Computed properties of Pb3Si3P8 (P-6)

This crystal was derived from Ge3Si3P8 (P-6; itself made from Si3N4 by substitution) by replacing Ge by Pb.

Method
The geometry is from PBEsol (Quantum ESPRESSO, 60 Ry cutoff) under symmetry constraints. Values from the machine-learned potential PET-OMat-S follow a separate relaxation.

Computing times, on virtual CPUs of a shared server
Method | k-points | One run
PBEsol (Quantum ESPRESSO) | 4×4×9 | 4 min on 8 CPUs
PET-OMat-S | n/a | under 1 s on 1 CPU
One run is the wall time to compute the 14-atom cell from scratch, at fixed geometry with those k-points, plus any analysis of its bands, orbitals and charges, which differs between methods.

A machine-learned potential finds that this structure, once disturbed, distorts and gains at least 256 meV per atom. The density of states is a broadened average over interpolated bands, and can be 20% or more from the value at the Fermi level itself. The formation energy's elemental references include orthorhombic P.

Structure
Hexagonal, P-6 (No. 174), with a = 10.536 Å, c = 3.715 Å
Si 3k (0.2134, 0.4208, 1/2)
P 1d (1/3, 2/3, 1/2), 1e (2/3, 1/3, 0), 3k (0.5980, 0.0134, 1/2), 3j (0.0784, 0.4093, 0)
Pb 3j (0.3764, 0.2072, 0)

Properties
Property | PBEsol | PET-OMat-S
Formation energy (eV/atom) | 0.324 | 0.306
Volume per atom (Å³) | 25.51 | 26.86
Density of states within 0.4 eV of E_F (states/eV per atom) | 0.40 | n/a

It has no band gap in PBEsol, and the states at the Fermi level are mainly P p.

Stability
At 0 K, PET-OMat-S finds it unstable, with imaginary vibration at the zone centre (down to 94i cm⁻¹). In PBEsol it is unstable against its elements.